Hf3ScAs2 (P-4m2)

This crystal was modelled from Sc2As (P4/nmm) by replacing 75% of the Sc by Hf in an ordered pattern.

Method
We optimised the atoms and lattice with plane-wave r2SCAN in VASP, keeping the symmetry. We then ran the hybrid HSE06 (VASP) and RPA@r2SCAN (VASP) on the result. For comparison we relaxed it with PBEsol (VASP).

Computing times, on virtual CPUs of a shared Intel Xeon server
Method | k-points | One run
r2SCAN (VASP) | 9×9×5 | not given
r2SCAN (GPAW) | 9×9×5 | 8.4 min on 2 CPUs
PBEsol (VASP) | 9×9×5 | not given
rSCAN (VASP) | 9×9×5 | not given
HSE06 (VASP) | 8×8×4 | not given
RPA@r2SCAN (VASP) | n/a | not given
One run is the wall time to compute the 6-atom cell from scratch, at fixed geometry with those k-points, plus any analysis of its bands, orbitals and charges, which differs between methods. HSE06 (VASP) takes its exact exchange from every second k-point along each axis. The RPA's time for a cell covers about twenty starts of its program, on the primitive cell and several k-meshes, which count as one run.

The RPA's numerical error is about 5 meV per atom in a crystal with a clear gap and 15 in one without, or at times three times that, so it doesn't resolve smaller differences. HSE06 tends to make a metal's bands too wide and its moments too large, so a GGA is often nearer to measurement. The density of states is a broadened average over interpolated bands, and can be 20% or more from the value at the Fermi level itself.

Structure
{"space_group": "P-4m2 (No. 115)", "abc_angstrom": [3.852, 3.852, 7.61], "angles": [90, 90, 90], "sites": [["Hf", "1a", 0, 0, 0], ["Sc", "1b", 0.5, 0.5, 0], ["Hf", "2g", 0, 0.5, 0.3669], ["As", "2g", 0.5, 0, 0.2686]]}

Stability
At 0 K, the machine-learned potential PET-OMat-S finds no imaginary vibration in a supercell of 24 atoms.

Properties
Property | Method and value
Formation energy (eV/atom) | r2SCAN gives −0.791, PBEsol gives −0.777, RPA@r2SCAN gives −0.712
Volume per atom (Å³) | r2SCAN gives 18.82, PBEsol gives 18.40
Density of states at E_F (states/eV per atom) | r2SCAN gives 0.69, HSE06 gives 0.51, PBEsol gives 0.68

It has no band gap in r2SCAN, and the states at the Fermi level are mainly Hf d and Sc d. It has none in HSE06 either. GAM in the program VASP disagrees on the formation energy, giving −0.407 eV/atom.